Relaxed structures: SnGe3O8

In SnGe3O8, every Ge atom was replaced by Si or Hf. Each began in the structure of SnGe3O8, and the atoms and the lattice relaxed within its symmetry.

SnSi3O8 (Cmmm), relaxed in PBE (VASP):
{"group": "Cmmm", "cell": {"a": 6.094, "b": 6.29, "c": 5.704}, "sites": [["O", "4i", 0, 0.1932, 0], ["O", "4j", 0, 0.1742, 0.5], ["O", "8o", 0.2037, 0.5, 0.2222], ["Si", "2b", 0, 0.5, 0], ["Si", "4k", 0, 0, 0.2386], ["Sn", "2c", 0, 0.5, 0.5]]}

SnHf3O8 (Cmmm), relaxed in PBE (VASP):
{"group": "Cmmm", "cell": {"a": 6.849, "b": 6.889, "c": 6.457}, "sites": [["Hf", "2b", 0, 0.5, 0], ["Hf", "4k", 0, 0, 0.2499], ["O", "4g", 0.1943, 0, 0], ["O", "4h", 0.1945, 0, 0.5], ["O", "8n", 0, 0.3044, 0.2494], ["Sn", "2c", 0, 0.5, 0.5]]}

SnSi3O8 (Cmmm), held on the lattice of SnGe3O8, relaxed in PBE (VASP):
{"group": "Cmmm", "cell": {"a": 6.419, "b": 6.513, "c": 5.999}, "sites": [["O", "4i", 0, 0.1856, 0], ["O", "4j", 0, 0.1724, 0.5], ["O", "8o", 0.1975, 0.5, 0.2217], ["Si", "2b", 0, 0.5, 0], ["Si", "4k", 0, 0, 0.236], ["Sn", "2c", 0, 0.5, 0.5]]}
